Computed properties of HfZr2S6 (Immm)

HfZr2S6 was built from HfZr2O6 (Immm; itself made from ZrO2 by substitution) by replacing O by S.

PBEsol: plane-wave DFT (VASP), gave the structure
MACE-MPA-0: machine-learned potential, relaxed for itself

Computing times, on virtual CPUs of a shared server
Method | k-points | One run
PBEsol (VASP) | 8×8×8 | 3.1 min on 6 CPUs
MACE-MPA-0 | n/a | under 1 s on 1 CPU
One run is the wall time to compute the 9-atom cell from scratch, at fixed geometry with those k-points, plus any analysis of its bands, orbitals and charges, which differs between methods.

A machine-learned potential finds that this structure, once disturbed, distorts and gains at least 257 meV per atom. The formation energy's elemental references include the S8 molecule.

Property | Method and value
Formation energy (eV/atom) | PBEsol gives −1.327, MACE-MPA-0 gives −1.279
Volume per atom (Å³) | PBEsol gives 19.61, MACE-MPA-0 gives 20.37

It has no band gap in PBEsol.

At 0 K, MACE-MPA-0 finds almost no stiffness against one strain.

The crystal is orthorhombic (Immm). Its primitive cell in extended XYZ format, in Å:
9
Lattice="-4.3779 0 0 0 6.1743 0 2.189 -3.0872 -6.5307" pbc="T T T"
S 0 1.539 -4.37
S 0 -1.539 -4.37
S -2.189 4.626 -2.161
S -2.189 1.549 -2.161
S 0 1.566 0
S 0 4.608 0
Zr -2.189 3.087 -4.36
Zr 0 0 -2.171
Hf -2.189 3.087 0

Hf has 8 S at 2.65 to 2.67 Å; Zr has 8 S at 2.68 Å.